Relaxed structures from a DFT study of interstitial N in LiNbO3 (R3c)

They can include metastable forms and reference structures, such as a clean host or a free molecule. Learned potentials proposed many of the starting structures, and made any amorphous part.

A periodic cell (Li38NNb38O114, charge -3), relaxed in r2SCAN:
191
Lattice="7.7065 10.3818 4.6279 12.8441 -1.4831 -4.6279 -5.1376 11.8649 -4.6279" pbc="T T T"
O 8.384 8.951 -7.71
O 6.12 10.51 -7.714
O 8.598 11.668 -7.706
Li 5.112 8.913 -7.002
Li 10.274 8.901 -6.951
Li 7.631 13.209 -6.875
O 12.006 16.119 -6.593
Nb 10.286 14.986 -6.456
Nb 2.571 10.397 -6.259
Nb 7.704 10.375 -6.285
Nb 10.347 5.936 -6.213
O 9.285 4.585 -5.371
O 6.813 5.788 -5.373
O 4.436 7.48 -5.397
O 9.596 7.479 -5.38
O 1.56 9.033 -5.414
O 6.709 8.999 -5.393
O 11.855 9.013 -5.404
O -0.898 10.228 -5.399
O 4.252 10.232 -5.382
O 9.383 10.219 -5.402
O 1.873 11.937 -5.393
O 7.015 11.896 -5.391
O 4.105 13.521 -5.411
O 9.588 16.435 -5.359
O 12.259 3.027 -5.295
O 11.955 5.737 -5.314
O 12.196 11.824 -5.305
O 9.221 13.487 -5.332
O 11.754 14.361 -5.177
O 6.736 14.662 -5.247
O 11.853 18.119 -5.242
Li 12.752 16.291 -4.831
Li 2.542 7.449 -4.697
Li 10.295 11.948 -4.675
Li 5.152 11.959 -4.67
Li 7.715 16.325 -4.651
Li 10.377 3.056 -4.6
Li 7.742 7.42 -4.622
Li 12.817 7.406 -4.603
Li 0.023 11.904 -4.625
Nb 10.246 0.018 -3.969
Nb 13.317 4.377 -3.959
Nb -0.031 8.939 -3.98
Nb 5.179 8.91 -3.976
Nb 10.269 8.929 -3.952
Nb 2.657 13.368 -3.992
Nb 7.827 13.361 -3.982
Nb 15.406 17.775 -3.953
Nb 7.714 4.465 -3.944
Nb -2.556 13.377 -3.936
Nb 12.808 13.389 -3.932
Nb 10.249 17.803 -3.934
O 1.002 7.569 -3.182
O 1.04 16.414 -3.155
O 8.575 -0.173 -3.085
O 5.834 1.557 -3.056
O 8.694 3.118 -3.071
O 6.03 4.292 -3.062
O 3.286 5.99 -3.082
O 8.394 6.01 -3.058
O 13.482 6.051 -3.062
O 6.109 7.536 -3.064
O 11.256 7.567 -3.064
O 3.451 8.75 -3.102
O 8.591 8.737 -3.094
O 13.747 8.753 -3.074
O 0.714 10.43 -3.09
O 16.123 10.46 -3.065
O -1.567 11.98 -3.092
O 3.587 11.981 -3.084
O 13.879 11.961 -3.061
O 6.05 13.116 -3.064
O 0.931 13.154 -3.086
O 16.305 13.204 -3.052
O 11.258 16.447 -3.07
O 16.39 16.441 -3.065
O 6.122 16.453 -3.068
O 13.731 17.645 -3.059
O 3.46 17.667 -3.061
O 10.925 1.511 -3.029
O 3.557 3.122 -3.047
O 11.271 4.227 -3.021
O -1.679 8.732 -3.048
O 5.843 10.4 -3.044
O 10.967 10.435 -3.04
O 8.707 11.956 -3.025
O -1.838 14.828 -2.983
O 3.286 14.889 -3.05
O 8.401 14.903 -3.024
O 13.554 14.904 -3.039
O 8.569 17.65 -3.046
O 10.93 19.365 -3.047
O 11.192 13.125 -2.939
O 13.573 2.897 -2.793
Li 10.344 5.919 -2.437
Li 0.018 5.972 -2.411
Li 12.857 10.412 -2.353
Li 5.163 14.823 -2.366
Li 10.293 14.826 -2.368
Li 7.776 1.508 -2.304
Li 15.342 5.973 -2.325
Li 7.73 10.366 -2.307
Li 2.595 10.455 -2.334
Li 0.065 14.802 -2.337
Li 15.431 14.86 -2.308
Li 7.688 19.303 -2.339
Li 5.149 5.941 -2.22
Nb 10.373 3.104 -1.703
Nb 17.997 7.44 -1.662
Nb 2.575 7.529 -1.73
Nb 0.023 11.868 -1.654
Nb 5.177 11.912 -1.656
Nb 2.492 16.323 -1.701
Nb -0.02 2.989 -1.632
Nb 5.171 2.965 -1.635
Nb 7.679 7.401 -1.597
Nb 12.831 7.446 -1.634
Nb 10.271 11.861 -1.601
Nb 15.378 11.881 -1.636
Nb 7.687 16.335 -1.633
Nb 12.858 16.334 -1.648
Nb 5.107 20.761 -1.637
O 1.454 6.087 -1.095
O 1.882 0.057 -0.752
O 4.147 1.62 -0.751
O 1.696 2.795 -0.768
O 9.561 4.565 -0.758
O 11.851 6.083 -0.752
O 1.85 8.967 -0.759
O 7.014 8.986 -0.762
O 17.306 9.023 -0.803
O 4.152 10.511 -0.774
O 19.571 10.518 -0.75
O 1.711 11.685 -0.782
O 17.09 11.728 -0.756
O 1.546 14.967 -0.762
O 6.706 14.966 -0.753
O 11.85 14.961 -0.773
O 4.204 16.132 -0.759
O 1.869 17.87 -0.772
O 6.98 17.868 -0.761
O 1.693 20.592 -0.793
O 6.815 2.824 -0.744
Li 2.611 4.512 -0.652
O 4.494 4.514 -0.739
O 6.659 6.129 -0.718
O 4.161 7.223 -0.733
O 9.37 7.279 -0.734
O 14.495 7.28 -0.735
O 12.148 8.992 -0.75
O 9.288 10.471 -0.73
O 14.427 10.514 -0.73
O 6.834 11.709 -0.738
O 11.952 11.703 -0.709
O 4.448 13.404 -0.732
O 9.574 13.4 -0.729
O 14.717 13.429 -0.743
O 9.37 16.163 -0.75
O 4.162 19.394 -0.732
Li 7.603 4.535 -0.01
Li 5.154 8.859 -0.023
Li 10.268 8.899 -0.008
Li 15.434 8.907 -0.024
Li 2.534 13.367 -0.012
Li 7.7 13.378 0.006
Li 12.847 13.367 -0.013
Li 5.101 17.788 -0.001
Nb 10.252 5.943 0.668
Nb 2.59 10.422 0.67
Nb 7.703 10.399 0.68
Nb 12.83 10.391 0.694
Nb 5.098 14.879 0.657
Nb 10.29 14.856 0.653
Nb 4.797 5.908 0.843
N 2.625 5.673 1.038
O 5.711 7.541 1.49
O 10.953 7.499 1.545
O 6.023 10.263 1.547
O 3.515 9.033 1.569
O 8.674 9.015 1.575
O 13.812 9.033 1.572
O 11.156 10.229 1.572
O 8.399 11.926 1.567
O 6.138 13.528 1.579
O 8.62 14.654 1.553
O 5.823 16.399 1.558
Li 7.61 7.417 2.211
Li 5.13 11.901 2.31
Li 10.27 11.884 2.318
Li 7.703 10.383 4.611

A periodic cell (Li38NNb38O114, charge -1), relaxed in r2SCAN:
191
Lattice="7.7065 10.3818 4.6279 12.8441 -1.4831 -4.6279 -5.1376 11.8649 -4.6279" pbc="T T T"
Li 7.699 10.389 -9.236
O 8.591 11.696 -7.663
O 8.424 8.969 -7.628
O 6.134 10.504 -7.641
Li 5.137 8.897 -6.934
Li 10.282 8.91 -6.917
Li 7.679 13.349 -6.945
Nb 10.248 5.942 -6.24
Nb 2.564 10.376 -6.241
Nb 7.71 10.38 -6.217
Nb 10.267 14.825 -6.231
O 12.15 3.031 -5.364
O 9.276 4.574 -5.351
O 6.811 5.766 -5.352
O 11.942 5.76 -5.366
O 4.444 7.469 -5.357
O 9.586 7.485 -5.353
O 1.58 9.005 -5.369
O 11.835 9.021 -5.371
O -0.87 10.219 -5.365
O 4.247 10.206 -5.367
O 1.876 11.907 -5.361
O 12.134 11.932 -5.365
O 4.136 13.445 -5.362
O 9.273 13.463 -5.356
O 6.808 14.639 -5.363
O 11.946 14.663 -5.359
O 9.585 16.371 -5.36
O 11.847 17.905 -5.356
O 6.717 9.016 -5.346
O 9.385 10.228 -5.339
O 7.011 11.92 -5.344
Li 10.272 2.951 -4.614
Li 2.557 7.397 -4.639
Li 7.713 7.422 -4.614
Li 12.828 7.428 -4.621
Li 0.001 11.879 -4.61
Li 5.13 11.859 -4.611
Li 10.269 11.874 -4.604
Li 7.711 16.304 -4.628
Li 12.855 16.312 -4.608
Nb 10.257 -0.057 -3.942
Nb 7.693 4.441 -3.921
Nb 12.825 4.454 -3.926
Nb -0.016 8.912 -3.935
Nb 5.119 8.896 -3.932
Nb 10.28 8.904 -3.919
Nb 2.571 13.335 -3.916
Nb 7.7 13.338 -3.913
Nb 12.834 13.348 -3.92
Nb -2.587 13.361 -3.923
Nb 10.276 17.793 -3.919
Nb 15.397 17.85 -3.917
O 8.58 -0.188 -3.052
O 10.927 1.533 -3.055
O 11.152 4.263 -3.051
O 3.219 6 -3.105
O 13.52 5.998 -3.054
O 0.97 7.519 -3.075
O 8.598 8.722 -3.056
O 13.655 8.752 -3.07
O 16.064 10.502 -3.073
O -1.589 11.989 -3.063
O 0.877 13.161 -3.064
O 11.151 13.179 -3.057
O 6.162 16.408 -3.066
O 5.827 1.542 -3.043
O 3.567 3.096 -3.036
O 8.675 3.084 -3.041
O 13.822 3.095 -3.042
O 6.021 4.286 -3.032
O 8.383 5.994 -3.044
O 11.241 7.524 -3.043
O 6.111 7.555 -3.016
O -1.668 8.741 -3.038
O 3.447 8.738 -3.045
O 0.682 10.433 -3.045
O 5.807 10.419 -3.02
O 10.963 10.447 -3.041
O 3.557 11.962 -3.04
O 8.69 11.977 -3.039
O 13.806 11.993 -3.027
O 6.021 13.161 -3.032
O 16.293 13.198 -3.032
O 3.279 14.84 -3.037
O -1.892 14.889 -3.04
O 8.393 14.878 -3.048
O 13.52 14.891 -3.041
O 1.032 16.365 -3.042
O 11.265 16.43 -3.04
O 16.434 16.466 -3.04
O 3.523 17.558 -3.025
O 8.6 17.614 -3.044
O 13.742 17.623 -3.019
O 10.966 19.329 -3.046
O 16.204 7.687 -2.817
Li 7.705 1.471 -2.299
Li -0.032 5.926 -2.304
Li 5.08 5.949 -2.317
Li 10.279 5.913 -2.306
Li 15.398 5.928 -2.292
Li 2.548 10.391 -2.29
Li 7.711 10.369 -2.291
Li 12.827 10.395 -2.299
Li 0.002 14.832 -2.327
Li 5.132 14.84 -2.289
Li 10.269 14.829 -2.306
Li 15.413 14.865 -2.324
Li 7.708 19.268 -2.314
Nb 18.005 7.346 -1.657
Nb 10.274 2.933 -1.62
Nb -0.013 2.971 -1.618
Nb 5.141 2.97 -1.596
Nb 2.494 7.41 -1.642
Nb 7.735 7.405 -1.611
Nb 12.839 7.431 -1.618
Nb -0.018 11.88 -1.614
Nb 5.126 11.867 -1.595
Nb 10.279 11.864 -1.602
Nb 15.412 11.875 -1.612
Nb 2.513 16.293 -1.617
Nb 7.7 16.308 -1.607
Nb 12.841 16.304 -1.601
Nb 5.16 20.797 -1.614
O 4.186 7.139 -0.881
O 11.856 6.043 -0.752
O 7.085 8.986 -0.759
O 1.65 11.72 -0.753
O 4.252 16.088 -0.752
O 9.386 16.129 -0.757
O 1.881 0.071 -0.733
O 4.143 1.608 -0.734
O 1.676 2.799 -0.733
O 6.822 2.776 -0.736
O 4.465 4.5 -0.693
O 9.596 4.491 -0.741
O 1.547 6.036 -0.74
O 6.718 6.087 -0.697
O 9.398 7.232 -0.724
O 14.489 7.234 -0.709
O 1.884 8.963 -0.715
O 12.147 8.959 -0.724
O 17.341 8.961 -0.725
O 4.134 10.495 -0.705
O 9.311 10.514 -0.725
O 14.42 10.502 -0.734
O 19.578 10.529 -0.699
O 6.81 11.684 -0.724
O 11.96 11.696 -0.728
O 17.078 11.692 -0.736
O 4.442 13.385 -0.712
O 9.582 13.413 -0.74
O 14.717 13.418 -0.725
O 1.565 14.91 -0.718
O 6.719 14.942 -0.731
O 11.857 14.938 -0.733
O 7.008 17.855 -0.743
O 4.166 19.424 -0.737
Li 5.157 8.84 -0.555
O 1.945 17.776 -0.611
O 1.696 20.615 -0.635
Li 15.451 8.885 -0.052
Li 7.695 4.442 0.04
Li 2.558 4.455 0.013
Li 10.267 8.906 0.02
Li 2.558 13.344 0.022
Li 12.838 13.347 0.021
Li 7.697 13.351 0.016
Li 5.101 17.783 -0.009
Nb 10.308 5.909 0.691
Nb 5.114 5.951 0.702
Nb 2.53 10.399 0.727
Nb 7.691 10.405 0.73
Nb 12.862 10.383 0.702
Nb 10.259 14.819 0.697
Nb 5.114 14.86 0.698
N 5.367 7.881 1.168
O 3.449 5.733 1.589
O 10.958 7.461 1.585
O 8.732 9.037 1.578
O 13.826 9.009 1.584
O 11.181 10.218 1.588
O 8.424 11.957 1.565
O 6.126 13.487 1.583
O 8.59 14.674 1.578
O 5.82 16.385 1.578
O 6.106 10.324 1.7
O 6.263 7.112 1.989
Li 5.098 11.879 2.346
Li 10.28 11.888 2.318
Li 8.049 7.383 2.351

A periodic cell (Li38NNb38O114, charge +1), relaxed in r2SCAN:
191
Lattice="7.7065 10.3818 4.6279 12.8441 -1.4831 -4.6279 -5.1376 11.8649 -4.6279" pbc="T T T"
O 6.097 10.51 -7.754
O 8.379 8.966 -7.684
O 8.58 11.703 -7.677
Li 5.136 8.909 -6.975
Li 10.273 8.908 -6.929
Li 7.728 13.366 -6.907
Nb 2.575 10.393 -6.253
Nb 7.688 10.395 -6.255
Nb 10.274 5.945 -6.237
Nb 10.284 14.821 -6.221
O 12.152 3.031 -5.352
O 9.274 4.592 -5.361
O 6.797 5.741 -5.362
O 11.948 5.758 -5.36
O 4.442 7.475 -5.37
O 9.588 7.487 -5.375
O 1.578 9.043 -5.368
O 6.69 9.03 -5.391
O 11.844 9.025 -5.362
O 4.241 10.219 -5.375
O 9.353 10.214 -5.367
O 1.894 11.946 -5.391
O 7.006 11.934 -5.375
O 12.175 11.917 -5.353
O 4.14 13.476 -5.369
O 9.278 13.477 -5.357
O 6.81 14.671 -5.362
O 9.608 16.389 -5.376
O 11.855 17.959 -5.384
O -0.901 10.224 -5.349
O 11.954 14.642 -5.337
Li 12.822 -1.455 -4.631
Li 10.27 3.036 -4.626
Li 2.561 7.427 -4.633
Li 7.698 7.422 -4.641
Li 12.821 7.422 -4.621
Li 0.009 11.871 -4.598
Li 5.131 11.871 -4.621
Li 10.27 11.867 -4.63
Li 7.715 16.321 -4.626
Li 12.841 16.308 -4.604
Nb 10.303 0.092 -3.942
Nb 7.696 4.444 -3.924
Nb 12.843 4.458 -3.915
Nb -0.001 8.91 -3.925
Nb 5.133 8.904 -3.935
Nb 10.264 8.913 -3.929
Nb -2.568 13.338 -3.896
Nb 2.572 13.347 -3.922
Nb 12.863 13.324 -3.914
Nb 7.679 13.361 -3.922
Nb 10.268 17.815 -3.936
Nb 15.42 17.801 -3.925
O 8.588 -0.2 -3.145
O 3.243 5.993 -3.059
O 8.393 5.987 -3.06
O 6.127 7.538 -3.073
O 11.249 7.542 -3.05
O -1.677 8.731 -3.053
O 3.458 8.723 -3.05
O 8.589 8.715 -3.067
O 13.69 8.731 -3.082
O 5.811 10.444 -3.054
O 13.903 11.941 -3.079
O 3.553 11.984 -3.053
O 8.672 11.992 -3.066
O 8.384 14.9 -3.054
O 0.986 16.414 -3.064
O 11.271 16.45 -3.068
O 3.464 17.603 -3.056
O 8.601 17.632 -3.056
O 13.734 17.609 -3.059
O 10.956 19.36 -3.072
O 5.79 1.549 -2.992
O 10.987 1.539 -3.016
O 3.544 3.099 -3.042
O 8.706 3.092 -3.041
O 13.844 3.101 -3.043
O 6.019 4.265 -3.05
O 11.162 4.269 -3.045
O 13.515 6 -3.041
O 0.99 7.55 -3.044
O 0.694 10.443 -3.03
O 10.944 10.45 -3.046
O -1.581 11.995 -3.022
O 0.899 13.155 -3.037
O 6.01 13.181 -3.048
O 11.18 13.158 -3.041
O 16.299 13.158 -3.035
O -1.886 14.897 -3.038
O 3.251 14.887 -3.042
O 13.529 14.864 -3.035
O 6.128 16.445 -3.05
O 16.395 16.445 -3.047
Li 5.138 5.937 -2.36
Li 7.714 1.478 -2.327
Li 10.269 5.942 -2.318
Li 15.384 5.894 -2.306
Li -0.01 5.954 -2.312
Li 2.587 10.378 -2.291
Li 7.694 10.371 -2.338
Li 12.82 10.393 -2.287
Li -0.001 14.807 -2.287
Li 5.136 14.839 -2.307
Li 10.272 14.846 -2.332
Li 15.414 14.823 -2.293
Li 7.706 19.286 -2.296
N 16.048 9.626 -1.924
Nb 5.144 2.929 -1.62
Nb 0.024 3.005 -1.616
Nb 10.261 3 -1.589
Nb 2.576 7.395 -1.627
Nb 7.709 7.401 -1.628
Nb 12.815 7.433 -1.612
Nb 15.431 11.837 -1.602
Nb 0.042 11.85 -1.579
Nb 5.125 11.863 -1.603
Nb 10.24 11.891 -1.623
Nb 2.57 16.327 -1.615
Nb 7.704 16.323 -1.613
Nb 12.835 16.323 -1.618
Nb 5.135 20.793 -1.603
O 17.133 9.093 -1.204
O 6.711 6.032 -0.761
O 4.255 7.223 -0.765
O 7.026 8.948 -0.776
O 9.258 10.483 -0.774
O 19.519 10.505 -0.788
O 1.876 17.874 -0.754
O 1.87 0.068 -0.711
O 4.136 1.608 -0.713
O 1.675 2.789 -0.731
O 6.798 2.811 -0.715
O 4.417 4.509 -0.746
O 9.577 4.523 -0.725
O 1.574 6.053 -0.734
O 11.843 6.054 -0.737
O 9.38 7.238 -0.736
O 14.499 7.265 -0.741
O 1.886 8.934 -0.695
O 12.128 8.963 -0.721
O 4.121 10.499 -0.75
O 14.189 10.672 -0.661
O 1.692 11.678 -0.665
O 6.8 11.696 -0.737
O 11.841 11.733 -0.665
O 17.101 11.765 -0.696
O 4.437 13.411 -0.727
O 9.546 13.431 -0.745
O 14.759 13.377 -0.712
O 1.567 14.965 -0.742
O 6.696 14.971 -0.743
O 11.836 14.954 -0.746
O 4.233 16.15 -0.726
O 9.376 16.152 -0.737
O 7.028 17.873 -0.738
O 4.118 19.415 -0.748
O 1.637 20.642 -0.729
Li 5.152 8.908 -0.124
Li 2.549 13.399 -0.076
Li 2.534 4.436 0.018
Li 7.718 4.457 0.011
Li 10.259 8.896 0.001
Li 7.668 13.363 -0.005
Li 12.846 13.352 -0.002
Li 5.142 17.819 0
Li 15.221 8.968 0.058
Nb 5.104 5.826 0.623
Nb 10.289 5.952 0.709
Nb 2.57 10.254 0.74
Nb 7.758 10.368 0.662
Nb 12.79 10.394 0.732
Nb 5.124 14.847 0.704
Nb 10.273 14.827 0.685
O 3.609 8.842 1.441
O 6.051 10.134 1.486
O 3.618 11.902 1.54
O 3.48 5.752 1.584
O 5.909 7.405 1.551
O 10.963 7.482 1.593
O 8.699 8.995 1.57
O 13.803 9.03 1.585
O 11.081 10.227 1.589
O 8.369 11.913 1.581
O 6.169 13.508 1.552
O 8.599 14.666 1.592
O 5.811 16.388 1.577
Li 5.486 11.835 2.201
Li 7.801 7.373 2.3
Li 10.245 11.88 2.333
Nb 5.24 8.701 2.819

A periodic cell (Li38NNb38O114, charge +3), relaxed in r2SCAN:
191
Lattice="7.7065 10.3818 4.6279 12.8441 -1.4831 -4.6279 -5.1376 11.8649 -4.6279" pbc="T T T"
O 8.56 8.828 -7.762
O 8.565 11.575 -7.665
O 6.055 10.754 -7.258
Li 7.761 13.377 -7.132
Li 10.538 8.785 -6.966
Li 5.053 8.793 -6.851
Nb 8.075 10.007 -6.403
Nb 2.551 10.39 -6.265
N 5.855 11.606 -6.293
Nb 10.212 14.83 -6.268
Nb 10.283 5.941 -6.241
O 6.891 11.699 -5.553
O 12.161 3.037 -5.362
O 9.27 4.602 -5.363
O 6.826 5.756 -5.361
O 11.957 5.764 -5.354
O 4.492 7.487 -5.375
O 9.602 7.515 -5.394
O 1.579 9.027 -5.368
O 6.804 9.018 -5.398
O 11.887 8.999 -5.352
O -0.884 10.201 -5.355
O 1.888 11.936 -5.363
O 12.149 11.925 -5.359
O 9.198 13.426 -5.412
O 6.806 14.567 -5.378
O 11.921 14.637 -5.377
O 11.858 17.928 -5.358
O 4.213 10.176 -5.336
O 9.527 10.24 -5.319
O 4.105 13.519 -5.349
O 9.581 16.346 -5.335
Li 12.777 16.305 -4.653
Li 10.301 3.125 -4.639
Li 2.598 7.415 -4.62
Li 7.73 7.385 -4.577
Li 12.887 7.416 -4.621
Li -0.009 11.858 -4.624
Li 10.278 11.896 -4.593
Li 7.687 16.332 -4.645
Li 4.89 11.904 -4.441
Nb 10.06 0.273 -4.203
Nb 15.361 17.618 -4.053
Nb 12.779 13.415 -3.985
Nb 7.694 4.462 -3.914
Nb 12.849 4.491 -3.934
Nb 0.046 8.907 -3.919
Nb 5.163 8.893 -3.919
Nb 10.331 8.858 -3.874
Nb -2.548 13.31 -3.933
Nb 2.513 13.349 -3.934
Nb 7.747 13.442 -3.893
Nb 10.277 17.802 -3.909
O 8.593 -0.144 -3.076
O 10.976 1.589 -3.119
O 8.699 3.086 -3.062
O 13.85 3.095 -3.068
O 6.164 7.538 -3.058
O -1.644 8.672 -3.065
O 5.828 10.465 -3.078
O 8.689 11.98 -3.108
O 13.777 11.975 -3.079
O 6.039 13.147 -3.109
O 11.151 13.184 -3.06
O 16.273 13.179 -3.097
O 13.531 14.9 -3.07
O 0.99 16.433 -3.056
O 6.165 16.42 -3.055
O 11.294 16.442 -3.051
O 16.41 16.411 -3.064
O 3.473 17.609 -3.059
O 5.81 1.549 -3.043
O 3.55 3.087 -3.037
O 6.023 4.275 -3.036
O 11.183 4.286 -3.047
O 3.266 5.989 -3.037
O 8.393 5.987 -3.039
O 13.562 5.993 -3.037
O 1.028 7.544 -3.047
O 11.3 7.486 -3.032
O 3.504 8.716 -3.035
O 8.632 8.711 -3.049
O 13.744 8.717 -3.041
O 10.973 10.42 -3.02
O 0.692 10.454 -3.037
O 16.096 10.456 -3.043
O -1.574 11.961 -3.04
O 3.534 12.013 -3.043
O 0.859 13.183 -3.041
O -1.926 14.854 -3.035
O 3.26 14.894 -3.05
O 8.442 14.893 -3.003
O 8.615 17.617 -3.024
O 13.765 17.649 -3.046
O 10.971 19.35 -3.043
Li 7.675 1.514 -2.284
Li 0.012 5.943 -2.315
Li 5.15 5.946 -2.299
Li 10.282 5.924 -2.284
Li 15.44 5.941 -2.299
Li 12.8 10.339 -2.308
Li 2.595 10.387 -2.306
Li 7.718 10.382 -2.341
Li -0.032 14.84 -2.332
Li 5.16 14.808 -2.329
Li 15.429 14.835 -2.293
Li 10.308 14.855 -2.252
Li 7.714 19.286 -2.318
Nb 15.219 11.911 -1.745
Nb 2.607 16.239 -1.668
Nb -0.01 2.981 -1.605
Nb 5.111 2.982 -1.606
Nb 10.257 2.966 -1.629
Nb 2.588 7.416 -1.597
Nb 7.718 7.42 -1.594
Nb 12.87 7.411 -1.589
Nb 18.002 7.409 -1.601
Nb 0.02 11.871 -1.579
Nb 5.161 11.867 -1.606
Nb 10.267 11.867 -1.612
Nb 7.697 16.348 -1.571
Nb 12.856 16.299 -1.601
Nb 5.159 20.732 -1.616
O 1.908 0.049 -0.756
O 17.046 11.85 -0.806
O 4.478 13.429 -0.768
O 14.7 13.426 -0.754
O 1.843 17.84 -0.774
O 4.138 19.366 -0.783
O 4.127 1.606 -0.714
O 1.633 2.767 -0.694
O 6.79 2.799 -0.727
O 4.441 4.513 -0.718
O 9.62 4.513 -0.741
O 11.873 6.05 -0.722
O 1.579 6.06 -0.735
O 6.712 6.067 -0.721
O 4.258 7.242 -0.711
O 9.398 7.232 -0.727
O 14.547 7.225 -0.721
O 1.914 8.968 -0.728
O 7.025 8.968 -0.743
O 12.181 8.958 -0.736
O 17.339 8.979 -0.672
O 4.163 10.521 -0.726
O 9.277 10.508 -0.742
O 14.435 10.519 -0.743
O 19.53 10.506 -0.685
O 1.692 11.708 -0.719
O 6.824 11.705 -0.731
O 11.945 11.69 -0.738
O 9.597 13.409 -0.732
O 1.571 14.957 -0.744
O 6.718 14.962 -0.723
O 11.855 14.957 -0.725
O 9.385 16.143 -0.714
O 4.245 16.157 -0.736
O 7.02 17.876 -0.724
O 1.684 20.626 -0.682
Li 2.597 13.365 -0.06
Li 2.553 4.445 0.001
Li 7.708 4.469 -0.029
Li 5.151 8.909 0.012
Li 10.285 8.896 -0.003
Li 15.402 8.876 0.01
Li 7.711 13.355 0.015
Li 12.82 13.352 0.034
Li 5.171 17.809 0.013
Nb 5.135 5.935 0.718
Nb 10.293 5.925 0.707
Nb 2.574 10.384 0.713
Nb 7.721 10.377 0.699
Nb 12.833 10.397 0.707
Nb 5.134 14.834 0.708
Nb 10.267 14.843 0.72
O 3.462 5.737 1.609
O 5.823 7.476 1.618
O 10.979 7.471 1.575
O 3.58 9.049 1.612
O 8.709 9.02 1.572
O 13.848 9.027 1.572
O 6.041 10.194 1.587
O 11.171 10.196 1.576
O 8.372 11.916 1.604
O 6.114 13.466 1.586
O 8.594 14.646 1.599
O 5.817 16.361 1.6
Li 5.144 11.848 2.113
Li 7.739 7.406 2.234
Li 10.262 11.847 2.315
Li 7.769 10.421 4.356
